Hexagonal Fe3Ir from first principles

The starting structure is a calculated one from the Open Quantum Materials Database.

How was it computed?
VASP relaxed the cell in r2SCAN, with PBE PAW potentials (Fe, Ir), a 450 eV cutoff, Gaussian smearing of 0.1 eV. A copy was also relaxed with PBEsol (VASP) and the machine-learned potential MACE-MPA-0.

Computing times, on virtual CPUs of a shared Intel Xeon server
Method | k-points | One run
r2SCAN (VASP) | 9×9×10 | not given
r2SCAN (GPAW) | 9×9×10 | 3.1 min on 6 CPUs
PBEsol (VASP) | 9×9×10 | not given
revTPSS (VASP) | 9×9×10 | not given
MACE-MPA-0 | n/a | under 1 s on 1 CPU
PBEsol+DMFT (w2dynamics) | 12×12×12 | not given
One run is the wall time to compute the 8-atom cell from scratch, at fixed geometry with those k-points, plus any analysis of its bands, orbitals and charges, which differs between methods. DMFT's k-points and times are for primitive cells, which can have fewer atoms, and one run covers its bands and all the iterations of its loop.

The properties listed below are for a state with no moment on Fe. The density of states is a broadened average over interpolated bands, and can be 20% or more from the value at the Fermi level itself. A review of the runs doubts the formation energy from r2SCAN (VASP) and revTPSS (VASP), as a missing or small moment may come from starting with too little spin, or none.

Where are the atoms?
data_Fe3Ir
_symmetry_space_group_name_H-M 'P63/mmc'
_symmetry_Int_Tables_number 194
_cell_length_a 5.065
_cell_length_b 5.065
_cell_length_c 3.974
_cell_angle_alpha 90
_cell_angle_beta 90
_cell_angle_gamma 120
loop_
_atom_site_label
_atom_site_fract_x
_atom_site_fract_y
_atom_site_fract_z
Fe1 0.1591 0.3182 0.25
Ir1 0.6667 0.3333 0.25

What does the calculation predict?
Property | Method and value
Formation energy (eV/atom) | r2SCAN gives 0.426, PBEsol gives −0.081, MACE-MPA-0 gives 0.047
Volume per atom (Å³) | r2SCAN gives 11.04, PBEsol gives 10.91, MACE-MPA-0 gives 12.44
Bulk modulus (GPa) | MACE-MPA-0 gives 68
Density of states at E_F (states/eV per atom) | r2SCAN gives 1.19, PBEsol gives 1.19

It has no band gap in r2SCAN, and the states at the Fermi level are mainly Fe d. Dynamical mean-field theory (PBEsol+DMFT in w2dynamics; U = 6.6 eV and J = 0.82 eV on Fe d) describes the paramagnet at 600 K. Such results depend on U and J. The paramagnet is a Fermi liquid. It has a mass enhancement of 1.6 and no large unscreened d moment.

What is known of its stability?
At 0 K, MACE-MPA-0 finds no imaginary vibration in a supercell of 64 atoms. In r2SCAN it is unstable against its elements.